Relaxed structures from a DFT study of Au on Ga's site in ZnInGaO4 (R3m)

They can include metastable forms and reference structures, such as a clean host or a free molecule. Learned potentials proposed many of the starting structures, and made any amorphous part.

A periodic cell (AuGa8In9O36Zn9), relaxed in r2SCAN:
63
Lattice="-4.966 -8.6013 0 4.966 -8.6013 0 -1.6553 -4.7785 8.5883" pbc="T T T"
Zn -0.052 -11.443 0.028
Zn -3.316 -5.808 0.008
Zn -1.6 -2.829 0.01
O -0.037 -15.304 0.534
O -1.683 -12.461 0.531
O 1.673 -12.44 0.504
O 0.016 -9.518 0.53
O 3.299 -9.519 0.533
O -1.628 -6.698 0.542
O 0.016 -3.849 0.541
O -3.316 -9.558 0.551
O 1.646 -6.688 0.554
O -0.187 -11.361 2.442
O 0.006 -17.208 2.508
Ga -0.045 -15.327 2.527
O 1.642 -14.583 2.486
O -1.667 -14.346 2.51
Au 1.699 -12.454 2.509
Ga -1.692 -12.442 2.518
O -3.307 -11.465 2.507
O 3.515 -11.335 2.475
Ga -3.312 -9.558 2.525
Ga -0.004 -9.518 2.518
Ga 3.317 -9.502 2.527
O -1.658 -8.61 2.506
O 1.657 -8.588 2.513
Ga -1.622 -6.724 2.524
Ga 1.653 -6.69 2.529
O 0.008 -5.74 2.52
Ga 0.043 -3.837 2.523
O -1.662 -18.137 4.497
O -3.307 -15.294 4.488
O -0.025 -15.299 4.498
O -4.96 -12.434 4.485
O -1.661 -12.442 4.479
O 1.674 -12.434 4.5
O -3.318 -9.555 4.48
O 0.01 -9.545 4.48
O -1.643 -6.695 4.487
In -3.312 -11.47 5.542
In -0.024 -11.455 5.53
In -1.656 -8.601 5.545
In 0.002 -5.737 5.549
In -0.006 -17.201 5.566
In 1.653 -14.37 5.554
In -1.661 -14.338 5.567
In 3.338 -11.45 5.558
In 1.655 -8.598 5.565
O -1.66 -16.245 6.646
O -3.318 -13.376 6.614
O 0.015 -13.362 6.583
O -4.957 -10.508 6.629
O -1.664 -10.509 6.594
O 1.647 -10.537 6.586
O -3.312 -7.656 6.63
O -0.006 -7.643 6.614
O -1.667 -4.773 6.592
Zn 0.003 -13.359 8.549
Zn -3.314 -13.384 8.578
Zn -1.651 -10.52 8.558
Zn 1.638 -10.531 8.553
Zn -0.003 -7.648 8.578
Zn -1.656 -4.782 8.561

A periodic cell (AuGa8In9O36Zn9, charge +2), relaxed in r2SCAN:
63
Lattice="-4.966 -8.6013 0 4.966 -8.6013 0 -1.6553 -4.7785 8.5883" pbc="T T T"
Zn 3.112 -11.596 0
Zn 4.894 -8.725 0.045
Zn 0.028 -5.696 0.034
Zn 1.51 -2.879 0.015
O 1.304 -12.623 0.305
O -0.052 -15.39 0.53
O -1.78 -12.43 0.529
O 0.05 -9.46 0.492
O -1.568 -6.723 0.543
O 1.683 -6.688 0.542
O -3.309 -9.562 0.557
O 3.243 -9.729 0.664
O -0.18 -3.776 0.697
Au 1.157 -12.705 2.286
O -0.189 -11.261 2.335
O 1.735 -14.597 2.407
O -0.027 -17.258 2.514
Ga -0.023 -15.365 2.507
O -1.626 -14.321 2.518
Ga -1.724 -12.408 2.498
O -3.361 -11.472 2.549
Ga -3.303 -9.56 2.528
Ga 0.031 -9.441 2.496
O -1.644 -8.61 2.524
O 1.681 -8.553 2.546
Ga -1.545 -6.74 2.522
Ga 1.705 -6.666 2.526
O 0.054 -5.749 2.517
Ga 3.271 -9.542 2.622
Ga 0.003 -3.875 2.637
O 3.19 -11.544 2.822
O 2.273 -12.045 3.941
O -1.619 -18.152 4.545
O -3.283 -15.262 4.482
O 0.077 -15.258 4.461
O -1.551 -12.369 4.458
O 0.045 -9.553 4.479
O -3.288 -9.535 4.475
O -1.62 -6.663 4.494
O -4.941 -12.421 4.552
In 0.02 -17.188 5.549
In -1.607 -14.3 5.492
In -3.254 -11.446 5.534
In -1.635 -8.589 5.53
In 1.674 -8.565 5.543
In 1.715 -14.444 5.614
In -0.041 -11.358 5.643
In 0.043 -5.733 5.59
In 3.439 -11.413 5.746
O 0.153 -13.303 6.514
O -1.637 -16.183 6.57
O -3.251 -13.355 6.584
O -4.854 -10.484 6.642
O 1.683 -10.543 6.583
O -0.008 -7.645 6.634
O -1.7 -4.771 6.622
O -1.654 -10.45 6.653
O -3.315 -7.687 6.657
Zn -1.905 -16.104 8.495
Zn -3.308 -13.386 8.546
Zn 0.06 -13.359 8.546
Zn -3.296 -19.103 8.581
Zn -4.941 -10.783 8.559

A periodic cell (AuGa8In9O36Zn9, charge -2), relaxed in r2SCAN:
63
Lattice="-4.966 -8.6013 0 4.966 -8.6013 0 -1.6553 -4.7785 8.5883" pbc="T T T"
Zn -0.023 -11.451 0.084
O -1.721 -12.44 0.546
O -0.021 -9.484 0.538
O 3.272 -9.495 0.536
O -1.666 -6.713 0.542
O 1.676 -6.701 0.525
O 0.03 -3.82 0.519
O -0.024 -15.257 0.558
O -3.315 -9.557 0.559
O -0.028 -11.452 2.33
O -0.012 -17.211 2.437
Au 2.253 -12.817 2.381
O 3.554 -11.258 2.44
O 0.053 -5.762 2.411
O -1.676 -14.327 2.531
Ga -1.611 -12.396 2.514
O -3.285 -11.451 2.55
Ga -0.003 -9.612 2.513
O -1.655 -8.639 2.545
O 1.634 -8.591 2.546
Ga -1.61 -6.727 2.511
Ga 1.658 -6.693 2.507
Ga 0.046 -3.841 2.496
Ga -0.099 -15.352 2.572
O 1.586 -14.71 2.63
Ga -3.33 -9.546 2.557
Ga 3.301 -9.471 2.564
O -4.974 -12.469 4.437
O -1.636 -18.097 4.533
O -3.35 -15.269 4.454
O -1.648 -12.408 4.469
O -0.013 -9.587 4.472
O -3.38 -9.514 4.512
O -1.578 -6.682 4.451
O -0.092 -15.376 4.551
O 1.613 -12.394 4.673
In -1.695 -14.33 5.532
In 1.639 -14.331 5.465
In -3.332 -11.458 5.474
In 3.287 -11.469 5.523
In -1.666 -8.597 5.492
In 1.63 -8.584 5.516
In -0.011 -11.469 5.601
In -0.015 -5.724 5.571
In -0.045 -17.177 5.91
O -1.846 -16.152 6.645
O -0.059 -13.408 6.606
O -3.333 -13.347 6.587
O -4.983 -10.653 6.581
O -1.687 -10.506 6.606
O 1.64 -10.452 6.624
O -3.19 -7.55 6.568
O -0.025 -7.647 6.588
O -1.644 -4.79 6.629
O -0.012 -17.161 8.298
Zn -3.334 -13.382 8.546
Zn -0.02 -13.382 8.542
Zn 0 -7.631 8.541
Zn -3.306 -19.095 8.561
Zn -0.005 -19.097 8.583
Zn 1.677 -16.197 8.576
Zn 3.295 -13.354 8.587
Zn -1.665 -10.516 8.586

A periodic cell (AuGa8In9O36Zn9, charge -1, atomic moments summing to 0.9 μB), relaxed in r2SCAN:
63
Lattice="-4.966 -8.6013 0 4.966 -8.6013 0 -1.6553 -4.7785 8.5883" pbc="T T T"
Zn -3.322 -5.797 0.027
Zn -1.607 -2.829 0.033
Zn -0.036 -11.453 0.078
O 1.676 -12.44 0.374
O -0.053 -15.304 0.528
O -1.699 -12.472 0.527
O 0.013 -9.501 0.526
O 3.288 -9.502 0.525
O -1.618 -6.702 0.53
O 0.028 -3.864 0.526
O -3.315 -9.563 0.562
O 1.642 -6.689 0.558
O -0.247 -11.329 2.423
O 3.598 -11.287 2.448
O 0.002 -17.208 2.503
Ga -0.05 -15.334 2.538
O 1.639 -14.68 2.477
O -1.672 -14.35 2.52
Au 1.729 -12.472 2.489
Ga -1.691 -12.44 2.52
O -3.307 -11.466 2.519
Ga -3.317 -9.559 2.539
Ga -0.008 -9.522 2.52
Ga 3.319 -9.499 2.536
O -1.661 -8.613 2.516
O 1.655 -8.586 2.525
Ga -1.625 -6.726 2.522
Ga 1.65 -6.692 2.533
O 0.011 -5.745 2.522
Ga 0.043 -3.838 2.52
O -1.66 -18.128 4.515
O -3.31 -15.295 4.494
O -0.039 -15.313 4.518
O -1.669 -12.453 4.486
O -4.957 -12.449 4.489
O -3.328 -9.552 4.493
O 0.012 -9.538 4.488
O -1.629 -6.697 4.493
O 1.677 -12.439 4.572
In 1.654 -14.357 5.544
In -3.315 -11.476 5.537
In -0.008 -11.468 5.51
In -1.655 -8.602 5.543
In -0.012 -17.201 5.619
In -1.664 -14.343 5.579
In 3.323 -11.465 5.552
In 1.654 -8.598 5.575
In 0 -5.739 5.557
O -3.322 -13.379 6.62
O -0.004 -13.368 6.592
O -4.963 -10.537 6.622
O -1.656 -10.519 6.582
O 1.64 -10.521 6.596
O -3.293 -7.641 6.624
O -0.007 -7.644 6.62
O -1.649 -4.787 6.615
O -1.682 -16.237 6.665
Zn -0.002 -13.358 8.548
Zn -1.651 -10.524 8.546
Zn -3.318 -13.386 8.585
Zn 1.633 -10.532 8.553
Zn -0.002 -7.65 8.583
Zn -1.658 -4.781 8.577

A periodic cell (AuGa8In9O36Zn9, charge +1, atomic moments summing to 0.9 μB), relaxed in r2SCAN:
63
Lattice="-4.966 -8.6013 0 4.966 -8.6013 0 -1.6553 -4.7785 8.5883" pbc="T T T"
Zn 3.176 -11.55 0.003
Zn -3.301 -5.87 0.032
Zn 0.015 -5.695 0.018
Zn 1.544 -2.868 0.015
Zn -0.055 -0.102 0.027
O 1.488 -12.5 0.297
O -0.062 -15.369 0.509
O -1.77 -12.459 0.515
O 0.054 -9.474 0.492
O -1.588 -6.705 0.539
O 1.648 -6.714 0.535
O 3.265 -9.681 0.646
O -3.298 -9.552 0.553
O -0.13 -3.78 0.674
O 1.691 -14.689 2.446
Au 0.956 -12.827 2.409
O -0.283 -11.262 2.377
O -0.025 -17.268 2.492
Ga -0.066 -15.383 2.501
O -1.691 -14.361 2.514
Ga -1.76 -12.44 2.49
O -3.37 -11.46 2.534
Ga -3.298 -9.551 2.53
Ga 0.024 -9.467 2.491
O -1.637 -8.606 2.521
O 1.677 -8.581 2.549
Ga -1.563 -6.733 2.511
Ga 1.659 -6.698 2.527
O 0.036 -5.738 2.515
Ga 3.281 -9.561 2.621
Ga -0.014 -3.856 2.629
O 3.191 -11.541 2.773
O 2.401 -11.973 3.991
O -1.59 -18.112 4.549
O -3.306 -15.28 4.488
O 0.032 -15.28 4.468
O -4.899 -12.42 4.547
O -1.593 -12.4 4.463
O -3.284 -9.53 4.482
O 0.046 -9.54 4.479
O -1.599 -6.662 4.484
In 1.716 -14.421 5.536
In -1.625 -14.316 5.505
In -3.248 -11.445 5.545
In -1.627 -8.581 5.53
In 0.033 -17.172 5.596
In -0.03 -11.375 5.571
In 1.679 -8.574 5.555
In 0.042 -5.728 5.59
In 3.457 -11.402 5.747
O 0.155 -13.304 6.487
O -1.651 -16.188 6.597
O -3.254 -13.359 6.597
O 1.671 -10.553 6.57
O -1.632 -10.459 6.635
O -3.28 -7.646 6.634
O -0.003 -7.642 6.636
O -1.699 -4.772 6.605
O -4.844 -10.482 6.658
Zn 0.062 -13.377 8.52
Zn -1.807 -16.169 8.559
Zn -3.297 -13.376 8.557
Zn 1.633 -10.531 8.566

A periodic cell (AuGa8In9O36Zn9), relaxed in HSE06:
63
Lattice="-4.966 -8.6013 0 4.966 -8.6013 0 -1.6553 -4.7785 8.5883" pbc="T T T"
Zn -0.05 -11.442 0.027
Zn -3.315 -5.807 0.001
Zn -1.597 -2.83 0.004
O -0.037 -15.299 0.535
O -1.681 -12.457 0.534
O 1.677 -12.441 0.535
O 0.013 -9.521 0.533
O 3.296 -9.523 0.534
O -1.63 -6.696 0.546
O 0.016 -3.847 0.545
O -3.318 -9.556 0.559
O 1.646 -6.688 0.558
O 0.002 -17.205 2.514
Ga -0.041 -15.325 2.529
O 1.639 -14.562 2.488
O -1.666 -14.344 2.517
Au 1.701 -12.455 2.513
Ga -1.686 -12.436 2.521
O -3.307 -11.468 2.513
O -0.172 -11.37 2.454
O 3.496 -11.344 2.481
Ga -3.313 -9.558 2.53
Ga -0.006 -9.526 2.521
Ga 3.317 -9.507 2.529
O -1.656 -8.608 2.513
O 1.656 -8.59 2.519
Ga -1.631 -6.721 2.527
Ga 1.651 -6.689 2.531
O 0.004 -5.738 2.527
Ga 0.037 -3.831 2.527
O -1.661 -18.141 4.502
O -3.307 -15.295 4.489
O -0.021 -15.299 4.502
O -4.961 -12.433 4.491
O -1.66 -12.442 4.484
O 1.678 -12.439 4.478
O -3.316 -9.555 4.482
O 0.011 -9.547 4.485
O -1.645 -6.695 4.491
In -3.309 -11.471 5.539
In -0.022 -11.458 5.525
In -1.653 -8.604 5.541
In 0.002 -5.737 5.544
In -0.005 -17.201 5.563
In 1.654 -14.369 5.553
In -1.659 -14.34 5.561
In 3.336 -11.454 5.555
In 1.656 -8.599 5.56
O -1.658 -16.247 6.636
O -3.317 -13.378 6.602
O 0.017 -13.362 6.573
O -4.958 -10.51 6.616
O -1.661 -10.511 6.587
O 1.647 -10.539 6.574
O -3.31 -7.656 6.617
O -0.005 -7.642 6.602
O -1.668 -4.773 6.584
Zn 0 -13.359 8.548
Zn -3.314 -13.382 8.574
Zn 3.306 -13.38 8.561
Zn -1.652 -10.518 8.559
Zn 1.636 -10.526 8.55
Zn -0.002 -7.646 8.574

A periodic cell (AuGa8In9O36Zn9, charge -1, net moment 1 μB), relaxed in HSE06:
63
Lattice="-4.966 -8.6013 0 4.966 -8.6013 0 -1.6553 -4.7785 8.5883" pbc="T T T"
Zn -3.319 -5.792 0.024
Zn -1.612 -2.836 0.03
Zn -0.035 -11.454 0.069
O 1.674 -12.44 0.401
O -0.051 -15.3 0.527
O -1.697 -12.468 0.53
O 0.012 -9.506 0.528
O 3.288 -9.51 0.526
O -1.617 -6.7 0.532
O 0.027 -3.862 0.529
O -3.316 -9.56 0.566
O 1.645 -6.69 0.562
O -0.241 -11.333 2.436
O -0.003 -17.205 2.508
Ga -0.042 -15.331 2.538
O 1.64 -14.662 2.48
O -1.669 -14.348 2.525
Au 1.721 -12.468 2.495
Ga -1.689 -12.434 2.522
O -3.309 -11.469 2.523
O 3.582 -11.298 2.458
Ga -3.318 -9.558 2.539
Ga -0.012 -9.529 2.522
Ga 3.319 -9.507 2.538
O -1.658 -8.61 2.521
O 1.655 -8.59 2.529
Ga -1.632 -6.725 2.526
Ga 1.65 -6.692 2.534
O 0.008 -5.744 2.526
Ga 0.038 -3.833 2.524
O -1.659 -18.133 4.518
O -3.31 -15.296 4.494
O -0.033 -15.311 4.52
O -1.668 -12.453 4.492
O -4.957 -12.448 4.495
O -3.325 -9.553 4.491
O 0.013 -9.54 4.493
O -1.63 -6.696 4.498
O 1.678 -12.441 4.563
In 1.656 -14.358 5.549
In -3.314 -11.477 5.536
In -0.008 -11.469 5.512
In -1.653 -8.602 5.541
In -0.01 -17.201 5.612
In -1.662 -14.344 5.573
In 3.324 -11.466 5.554
In 1.655 -8.599 5.571
In 0.001 -5.739 5.553
O -1.679 -16.239 6.648
O -3.32 -13.381 6.609
O -0.004 -13.37 6.586
O -4.961 -10.534 6.611
O -1.657 -10.518 6.576
O 1.641 -10.521 6.589
O -3.294 -7.645 6.613
O -0.005 -7.643 6.609
O -1.647 -4.788 6.607
Zn -0.004 -13.361 8.549
Zn -1.65 -10.523 8.548
Zn -3.316 -13.383 8.579
Zn 3.303 -13.38 8.575
Zn 1.633 -10.527 8.552
Zn -0.003 -7.648 8.578

A periodic cell (AuGa8In9O36Zn9, charge -2), relaxed in HSE06:
63
Lattice="-4.966 -8.6013 0 4.966 -8.6013 0 -1.6553 -4.7785 8.5883" pbc="T T T"
Zn -0.023 -11.455 0.089
O -1.72 -12.447 0.544
O -0.018 -9.487 0.536
O 3.277 -9.502 0.532
O -1.661 -6.702 0.539
O 1.667 -6.7 0.532
O 0.024 -3.825 0.516
O -0.026 -15.267 0.55
O -3.314 -9.556 0.565
O -0.071 -11.428 2.347
Au 2.239 -12.795 2.401
O 3.553 -11.265 2.439
O 0.051 -5.759 2.427
O -0.014 -17.206 2.461
O -1.67 -14.331 2.53
Ga -1.623 -12.393 2.513
O -3.293 -11.454 2.541
Ga -0.011 -9.603 2.512
O -1.655 -8.629 2.538
O 1.638 -8.595 2.54
Ga -1.615 -6.727 2.51
Ga 1.66 -6.695 2.51
Ga 0.043 -3.835 2.495
Ga -0.083 -15.343 2.575
O 1.597 -14.691 2.599
Ga -3.326 -9.547 2.557
Ga 3.302 -9.479 2.571
O -4.973 -12.465 4.436
O -1.642 -18.107 4.541
O -3.343 -15.274 4.455
O -1.654 -12.417 4.469
O -0.009 -9.574 4.474
O -3.365 -9.522 4.507
O -1.589 -6.679 4.451
O -0.075 -15.362 4.558
O 1.622 -12.406 4.697
In -1.69 -14.33 5.538
In 1.642 -14.33 5.492
In -3.328 -11.462 5.47
In 3.288 -11.47 5.534
In -1.662 -8.596 5.489
In 1.632 -8.588 5.526
In -0.013 -11.468 5.588
In -0.011 -5.726 5.557
In -0.045 -17.175 5.905
O -1.831 -16.161 6.634
O -0.067 -13.401 6.608
O -3.334 -13.349 6.582
O -4.976 -10.641 6.564
O -1.683 -10.506 6.59
O 1.635 -10.453 6.623
O -3.197 -7.562 6.558
O -0.025 -7.643 6.584
O -1.626 -4.795 6.623
O -0.011 -17.174 8.314
Zn -3.333 -13.378 8.548
Zn -0.018 -13.38 8.545
Zn -0.003 -7.631 8.543
Zn -0.013 -19.112 8.568
Zn 1.672 -16.2 8.572
Zn 3.297 -13.362 8.584
Zn -1.661 -10.514 8.573
Zn 1.651 -10.502 8.563

A periodic cell (AuGa8In9O36Zn9, charge +2), relaxed in HSE06:
63
Lattice="-4.966 -8.6013 0 4.966 -8.6013 0 -1.6553 -4.7785 8.5883" pbc="T T T"
Zn 3.165 -11.566 0.009
Zn 4.905 -8.701 0.039
Zn 0.004 -5.709 0.038
Zn 1.536 -2.874 0.012
O 1.317 -12.617 0.317
O -0.053 -15.378 0.542
O -1.761 -12.433 0.537
O 0.037 -9.479 0.497
O -1.59 -6.729 0.546
O 1.672 -6.685 0.548
O -3.315 -9.563 0.573
O 3.25 -9.699 0.662
O -0.151 -3.787 0.701
Au 1.202 -12.68 2.273
O 1.738 -14.566 2.407
O -0.16 -11.274 2.364
O -0.019 -17.24 2.525
Ga -0.012 -15.353 2.516
O -1.627 -14.322 2.533
Ga -1.708 -12.406 2.504
Ga -3.304 -9.562 2.539
Ga 0.022 -9.453 2.503
O -1.64 -8.609 2.537
O 1.668 -8.558 2.546
Ga -1.562 -6.742 2.528
Ga 1.698 -6.668 2.528
O 0.041 -5.759 2.534
O -3.341 -11.476 2.555
Ga 3.278 -9.517 2.617
Ga 0.023 -3.879 2.633
O 3.228 -11.514 2.817
O 2.338 -12.008 3.88
O -1.627 -18.134 4.538
O -3.291 -15.27 4.481
O 0.076 -15.258 4.473
O -4.934 -12.433 4.543
O -1.558 -12.374 4.47
O 0.034 -9.56 4.495
O -3.293 -9.541 4.484
O -1.642 -6.672 4.509
In 0.011 -17.194 5.548
In -1.619 -14.305 5.48
In -3.264 -11.458 5.531
In -1.638 -8.597 5.526
In 1.665 -8.571 5.535
In 1.702 -14.461 5.649
In 0.036 -5.74 5.575
In -0.064 -11.361 5.665
In 3.422 -11.423 5.718
O 0.141 -13.306 6.509
O -1.647 -16.187 6.551
O -3.262 -13.365 6.572
O 1.678 -10.553 6.566
O -4.877 -10.503 6.618
O -0.014 -7.645 6.621
O -1.704 -4.771 6.602
O -1.674 -10.455 6.65
O -3.326 -7.705 6.659
Zn -1.888 -16.12 8.479
Zn -3.308 -13.389 8.541
Zn -4.954 -10.768 8.544
Zn -3.304 -19.109 8.576
Zn 0.036 -13.359 8.553

A periodic cell (AuGa8In9O36Zn9, charge +1, net moment 1 μB), relaxed in HSE06:
63
Lattice="-4.966 -8.6013 0 4.966 -8.6013 0 -1.6553 -4.7785 8.5883" pbc="T T T"
Zn 3.212 -11.534 0.021
Zn 4.925 -8.674 0.021
Zn -3.306 -5.869 0.002
Zn -0.004 -5.706 0.028
Zn 1.571 -2.868 0.008
O 1.512 -12.498 0.288
O -0.059 -15.356 0.524
O -1.748 -12.457 0.523
O 0.045 -9.491 0.499
O -1.607 -6.71 0.541
O 1.649 -6.702 0.54
O 3.275 -9.652 0.638
O -3.307 -9.555 0.568
O -0.1 -3.792 0.671
Au 0.99 -12.806 2.376
O -0.271 -11.272 2.406
O -0.018 -17.25 2.51
Ga -0.051 -15.373 2.516
O 1.685 -14.668 2.455
O -1.684 -14.358 2.532
Ga -1.744 -12.432 2.5
O -3.352 -11.467 2.537
Ga -3.3 -9.556 2.54
Ga 0.013 -9.478 2.499
O -1.637 -8.605 2.528
O 1.661 -8.582 2.546
Ga -1.587 -6.736 2.52
Ga 1.657 -6.694 2.529
O 0.02 -5.754 2.526
Ga 3.285 -9.534 2.612
Ga 0.009 -3.864 2.618
O 3.261 -11.495 2.764
O 2.468 -11.936 3.898
O -1.608 -18.082 4.537
O -3.313 -15.285 4.487
O 0.035 -15.275 4.493
O -4.882 -12.445 4.533
O -1.594 -12.404 4.484
O 0.032 -9.552 4.498
O -3.291 -9.538 4.486
O -1.628 -6.673 4.505
In -1.637 -14.32 5.497
In -3.265 -11.458 5.542
In -1.634 -8.594 5.529
In 1.671 -8.578 5.546
In 0.017 -17.187 5.59
In 1.702 -14.444 5.598
In -0.06 -11.373 5.616
In 0.034 -5.733 5.574
In 3.436 -11.413 5.699
O 0.148 -13.303 6.495
O -1.661 -16.189 6.581
O -3.264 -13.37 6.592
O 1.669 -10.56 6.555
O -4.878 -10.506 6.625
O -1.661 -10.466 6.638
O -3.293 -7.676 6.639
O -0.01 -7.642 6.62
O -1.701 -4.768 6.586
Zn -1.793 -16.177 8.539
Zn 0.041 -13.372 8.541
Zn -3.3 -13.382 8.556
Zn 1.64 -10.525 8.564

A periodic cell (AuGa8In9O36Zn9, charge +2), relaxed in DD-RSH-CAM:
63
Lattice="-4.966 -8.6013 0 4.966 -8.6013 0 -1.6553 -4.7785 8.5883" pbc="T T T"
Zn 3.199 -11.551 0.009
Zn 4.914 -8.687 0.044
Zn -0.003 -5.716 0.049
Zn 1.552 -2.873 0.016
O 1.33 -12.61 0.329
O -1.752 -12.434 0.549
O 0.03 -9.485 0.509
O -0.05 -15.372 0.555
O -3.318 -9.565 0.584
O -1.598 -6.73 0.554
O 1.67 -6.686 0.56
O 3.256 -9.688 0.667
O -0.137 -3.792 0.707
Au 1.217 -12.672 2.27
O 1.735 -14.558 2.402
O -0.154 -11.281 2.369
O -0.017 -17.235 2.525
Ga -0.01 -15.352 2.521
O -1.627 -14.322 2.533
Ga -1.707 -12.405 2.508
Ga -3.304 -9.562 2.542
Ga 0.016 -9.461 2.508
O -1.641 -8.608 2.536
O 1.662 -8.561 2.544
Ga -1.572 -6.743 2.53
Ga 1.694 -6.67 2.531
O 0.035 -5.763 2.534
O -3.337 -11.476 2.552
Ga 3.28 -9.507 2.618
Ga 0.033 -3.883 2.632
O 3.255 -11.499 2.817
O 2.377 -11.988 3.862
O -1.63 -18.121 4.532
O -3.295 -15.273 4.476
O 0.074 -15.259 4.474
O -4.924 -12.441 4.537
O -1.564 -12.377 4.473
O 0.026 -9.562 4.496
O -3.298 -9.545 4.484
O -1.651 -6.679 4.509
In 0.006 -17.197 5.543
In -1.627 -14.31 5.474
In -3.271 -11.461 5.53
In -1.642 -8.6 5.521
In 1.66 -8.572 5.528
In 0.032 -5.743 5.564
In 1.698 -14.472 5.659
In -0.08 -11.358 5.676
In 3.42 -11.423 5.696
O -1.653 -16.19 6.543
O 0.135 -13.309 6.5
O -3.267 -13.368 6.565
O 1.673 -10.558 6.553
O -4.891 -10.51 6.606
O -1.685 -10.457 6.647
O -0.018 -7.646 6.609
O -1.709 -4.77 6.586
O -3.331 -7.711 6.653
Zn -1.876 -16.129 8.482
Zn -3.308 -13.39 8.546
Zn -4.959 -10.754 8.543
Zn -3.306 -19.113 8.581
Zn 0.027 -13.362 8.566

A periodic cell (AuGa8In9O36Zn9), relaxed in DD-RSH-CAM:
63
Lattice="-4.966 -8.6013 0 4.966 -8.6013 0 -1.6553 -4.7785 8.5883" pbc="T T T"
Zn -0.05 -11.442 0.032
Zn -3.314 -5.806 0.005
Zn -1.598 -2.832 0.009
O -0.035 -15.299 0.544
O -1.681 -12.456 0.544
O 0.013 -9.522 0.543
O 3.297 -9.525 0.543
O 1.677 -12.441 0.554
O -3.317 -9.556 0.567
O -1.631 -6.696 0.556
O 1.647 -6.688 0.567
O 0.017 -3.846 0.555
O 0.001 -17.205 2.512
Ga -0.039 -15.326 2.532
O 1.64 -14.563 2.489
O -1.665 -14.344 2.517
Au 1.701 -12.455 2.518
Ga -1.687 -12.434 2.524
O -3.308 -11.468 2.512
O -0.176 -11.368 2.457
O 3.497 -11.344 2.482
Ga -3.313 -9.558 2.532
Ga -0.009 -9.527 2.524
Ga 3.319 -9.509 2.532
O -1.656 -8.607 2.512
O 1.656 -8.591 2.519
Ga -1.633 -6.723 2.53
Ga 1.652 -6.69 2.533
O 0.004 -5.738 2.527
Ga 0.037 -3.828 2.53
O -1.66 -18.141 4.501
O -3.307 -15.295 4.487
O -0.02 -15.3 4.501
O -4.96 -12.432 4.49
O -1.66 -12.441 4.483
O 1.677 -12.439 4.475
O -3.316 -9.556 4.481
O 0.01 -9.548 4.484
O -1.646 -6.695 4.491
In 1.654 -14.37 5.549
In -3.309 -11.471 5.534
In -0.023 -11.457 5.522
In -1.653 -8.604 5.536
In 0.002 -5.737 5.536
In -0.005 -17.202 5.557
In -1.659 -14.339 5.552
In 3.337 -11.453 5.55
In 1.655 -8.6 5.551
O -1.659 -16.246 6.625
O -3.317 -13.379 6.591
O 0.016 -13.362 6.563
O -4.958 -10.51 6.606
O -1.662 -10.51 6.578
O 1.647 -10.539 6.564
O -3.31 -7.656 6.607
O -0.004 -7.643 6.591
O -1.668 -4.773 6.574
Zn -3.313 -13.382 8.576
Zn 0 -13.361 8.553
Zn 3.305 -13.379 8.565
Zn -1.652 -10.517 8.564
Zn 1.637 -10.526 8.555
Zn -0.002 -7.647 8.576

A periodic cell (AuGa8In9O36Zn9, charge -1, net moment 1 μB), relaxed in DD-RSH-CAM:
63
Lattice="-4.966 -8.6013 0 4.966 -8.6013 0 -1.6553 -4.7785 8.5883" pbc="T T T"
Zn -3.318 -5.79 0.024
Zn -1.613 -2.837 0.031
Zn -0.034 -11.454 0.072
O 1.675 -12.441 0.409
O -0.05 -15.299 0.538
O -1.697 -12.468 0.541
O 0.012 -9.506 0.539
O 3.287 -9.51 0.536
O -1.616 -6.699 0.542
O 0.028 -3.863 0.539
O -3.315 -9.561 0.572
O 1.646 -6.691 0.571
O -0.242 -11.332 2.434
O -0.004 -17.204 2.51
Ga -0.037 -15.332 2.539
O 1.641 -14.659 2.482
O -1.667 -14.348 2.527
Au 1.723 -12.469 2.496
Ga -1.689 -12.43 2.524
O -3.309 -11.469 2.523
O 3.581 -11.299 2.458
Ga -3.319 -9.557 2.538
Ga -0.016 -9.531 2.524
Ga 3.323 -9.511 2.539
O -1.659 -8.61 2.521
O 1.655 -8.592 2.531
Ga -1.636 -6.728 2.527
Ga 1.65 -6.692 2.535
O 0.006 -5.743 2.528
Ga 0.038 -3.828 2.525
O -1.661 -18.133 4.516
O -3.312 -15.295 4.49
O -0.034 -15.309 4.517
O -1.668 -12.453 4.489
O -4.957 -12.449 4.492
O -3.325 -9.554 4.488
O 0.014 -9.541 4.49
O -1.629 -6.696 4.495
O 1.677 -12.441 4.569
In 1.657 -14.356 5.549
In -3.314 -11.476 5.534
In -0.007 -11.47 5.515
In -1.654 -8.602 5.538
In -0.01 -17.201 5.611
In -1.662 -14.344 5.572
In 3.323 -11.468 5.555
In 1.655 -8.599 5.57
In -0.001 -5.738 5.553
O -1.681 -16.238 6.634
O -3.32 -13.381 6.597
O -0.008 -13.373 6.578
O -4.963 -10.535 6.596
O -1.657 -10.517 6.565
O 1.641 -10.516 6.58
O -3.293 -7.643 6.599
O -0.005 -7.643 6.597
O -1.643 -4.79 6.6
Zn -1.649 -10.523 8.549
Zn -3.314 -13.382 8.582
Zn -0.004 -13.362 8.551
Zn 3.303 -13.38 8.58
Zn 1.634 -10.527 8.555
Zn -0.002 -7.65 8.581
